Relaxed structures: ZnSb2

Films of ZnSb2 with (001) faces were cut to different thicknesses. Each has the bulk's composition, and bare surfaces. The in-plane lattice was held at the bulk's, and all atoms relaxed.

ZnSb2 (Pa-3), relaxed in r2SCAN+D4:
{"group": "Pa-3", "cell": {"a": 6.659}, "sites": [["Sb", "8c", 0.1241, 0.6241, 0.8759], ["Zn", "4a", 0, 0, 0]]}

The (001) surface of ZnSb2 (Pa-3), 6.6 Å film, relaxed in LDA:
12
Lattice="6.5503 0 0 0 6.5503 0 0 0 17.9328" pbc="T T F"
Sb 5.463 0.963 6.33
Sb 4.363 4.238 6.33
Zn 6.512 3.104 7.648
Zn 3.313 6.379 7.648
Sb 2.635 2.483 7.759
Sb 0.641 5.758 7.759
Sb 5.91 2.483 10.174
Sb 3.916 5.758 10.174
Zn 3.237 3.104 10.284
Zn 0.038 6.379 10.284
Sb 2.187 0.963 11.602
Sb 1.088 4.238 11.602

The (001) surface of ZnSb2 (Pa-3), 6.6 Å film, relaxed in r2SCAN+D4:
12
Lattice="6.6585 0 0 0 6.6585 0 0 0 17.9328" pbc="T T F"
Sb 5.603 0.962 6.279
Sb 4.385 4.291 6.279
Zn 6.61 3.165 7.618
Zn 3.378 6.494 7.618
Sb 2.686 2.532 7.734
Sb 0.643 5.861 7.734
Sb 6.016 2.532 10.199
Sb 3.972 5.861 10.199
Zn 3.281 3.165 10.315
Zn 0.049 6.494 10.315
Sb 2.273 0.962 11.654
Sb 1.056 4.291 11.654

The (001) surface of ZnSb2 (Pa-3), 9.8 Å film, relaxed in LDA:
18
Lattice="6.5503 0 0 0 6.5503 0 0 0 21.208" pbc="T T F"
Sb 5.671 1.685 6.772
Sb 4.155 4.96 6.772
Zn 3.364 0.81 7.633
Zn 6.462 4.086 7.633
Sb 2.339 3.19 8.079
Sb 0.936 6.466 8.079
Sb 5.672 2.4 9.709
Sb 4.153 5.676 9.709
Zn 0 0 10.604
Zn 3.275 3.275 10.604
Sb 2.397 0.875 11.499
Sb 0.878 4.15 11.499
Sb 5.614 0.085 13.129
Sb 4.211 3.36 13.129
Zn 0.089 2.465 13.575
Zn 3.186 5.74 13.575
Sb 2.395 1.59 14.436
Sb 0.88 4.865 14.436

The (001) surface of ZnSb2 (Pa-3), 9.8 Å film, relaxed in r2SCAN+D4:
18
Lattice="6.6585 0 0 0 6.6585 0 0 0 21.208" pbc="T T F"
Sb 5.759 1.707 6.753
Sb 4.229 5.037 6.753
Zn 3.389 0.814 7.573
Zn 6.598 4.143 7.573
Sb 2.402 3.246 8.024
Sb 0.927 6.575 8.024
Sb 5.769 2.439 9.7
Sb 4.218 5.769 9.7
Zn 0 0 10.604
Zn 3.329 3.329 10.604
Sb 2.44 0.89 11.508
Sb 0.889 4.219 11.508
Sb 5.732 0.084 13.184
Sb 4.256 3.413 13.184
Zn 0.06 2.515 13.635
Zn 3.269 5.845 13.635
Sb 2.43 1.622 14.455
Sb 0.899 4.951 14.455

The (001) surface of ZnSb2 (Pa-3), 13.1 Å film, relaxed in LDA:
24
Lattice="6.5503 0 0 0 6.5503 0 0 0 24.4832" pbc="T T F"
Sb 5.567 1.003 6.408
Sb 4.259 4.279 6.408
Zn 3.336 0.024 7.498
Zn 6.489 3.299 7.498
Sb 2.495 2.569 7.837
Sb 0.78 5.844 7.837
Sb 5.758 2.347 9.889
Sb 4.068 5.622 9.889
Zn 3.219 3.117 10.407
Zn 0.056 6.392 10.407
Sb 2.414 0.765 11.494
Sb 0.862 4.04 11.494
Sb 5.689 0.765 12.989
Sb 4.137 4.04 12.989
Zn 6.494 3.117 14.076
Zn 3.331 6.392 14.076
Sb 2.483 2.347 14.594
Sb 0.793 5.622 14.594
Sb 5.77 2.569 16.646
Sb 4.056 5.844 16.646
Zn 0.061 0.024 16.986
Zn 3.214 3.299 16.986
Sb 2.292 1.003 18.075
Sb 0.983 4.279 18.075

The (001) surface of ZnSb2 (Pa-3), 13.1 Å film, relaxed in r2SCAN+D4:
24
Lattice="6.6585 0 0 0 6.6585 0 0 0 24.4832" pbc="T T F"
Sb 5.709 0.952 6.226
Sb 4.279 4.281 6.226
Zn 6.574 3.306 7.37
Zn 3.414 6.635 7.37
Sb 2.556 2.586 7.706
Sb 0.773 5.915 7.706
Sb 5.875 2.449 9.848
Sb 4.112 5.778 9.848
Zn 3.291 3.217 10.351
Zn 0.038 6.546 10.351
Sb 2.452 0.807 11.415
Sb 0.877 4.137 11.415
Sb 5.782 0.807 13.068
Sb 4.206 4.137 13.068
Zn 6.62 3.217 14.132
Zn 3.368 6.546 14.132
Sb 2.546 2.449 14.635
Sb 0.783 5.778 14.635
Sb 5.886 2.586 16.778
Sb 4.102 5.915 16.778
Zn 3.245 3.306 17.113
Zn 0.085 6.635 17.113
Sb 2.38 0.952 18.257
Sb 0.949 4.281 18.257

The (001) surface of ZnSb2 (Pa-3), 16.4 Å film, relaxed in LDA:
30
Lattice="6.5503 0 0 0 6.5503 0 0 0 27.7583" pbc="T T F"
Sb 5.546 0.003 6.361
Sb 4.28 3.278 6.361
Zn 6.442 2.262 7.533
Zn 3.384 5.537 7.533
Sb 2.458 1.529 7.635
Sb 0.817 4.804 7.635
Sb 5.711 1.48 10.112
Zn 3.143 2.236 10.065
Sb 4.114 4.755 10.112
Zn 0.132 5.511 10.065
Sb 2.238 0.05 11.387
Sb 1.037 3.325 11.387
Sb 5.698 0.888 13.009
Sb 4.127 4.163 13.009
Zn 3.275 0 13.879
Zn 0 3.275 13.879
Sb 2.423 2.388 14.749
Sb 0.852 5.663 14.749
Sb 5.513 3.225 16.371
Sb 4.313 6.5 16.371
Sb 2.436 1.796 17.646
Sb 0.839 5.071 17.646
Zn 6.418 1.039 17.693
Zn 3.407 4.314 17.693
Sb 5.733 1.746 20.124
Sb 4.093 5.022 20.124
Zn 3.167 1.013 20.225
Zn 0.109 4.288 20.225
Sb 2.27 3.273 21.397
Sb 1.005 6.548 21.397

The (001) surface of ZnSb2 (Pa-3), 16.4 Å film, relaxed in r2SCAN+D4:
30
Lattice="6.6585 0 0 0 6.6585 0 0 0 27.7583" pbc="T T F"
Sb 4.314 3.245 6.248
Sb 5.674 6.574 6.248
Zn 6.548 2.242 7.41
Zn 3.44 5.571 7.41
Sb 2.507 1.504 7.557
Sb 0.822 4.833 7.557
Zn 3.195 2.205 10.027
Zn 0.134 5.534 10.027
Sb 5.811 1.424 10.116
Sb 4.177 4.753 10.116
Sb 1.014 3.294 11.325
Sb 2.315 6.624 11.325
Sb 5.772 0.91 13.038
Sb 4.216 4.239 13.038
Zn 3.329 0 13.879
Zn 0 3.329 13.879
Sb 2.443 2.42 14.72
Sb 0.887 5.749 14.72
Sb 4.344 0.035 16.434
Sb 5.644 3.364 16.434
Sb 2.482 1.905 17.643
Sb 0.847 5.235 17.643
Zn 6.524 1.125 17.731
Zn 3.464 4.454 17.731
Sb 5.836 1.825 20.202
Sb 4.152 5.155 20.202
Zn 3.219 1.087 20.348
Zn 0.11 4.416 20.348
Sb 0.985 0.084 21.511
Sb 2.345 3.413 21.511
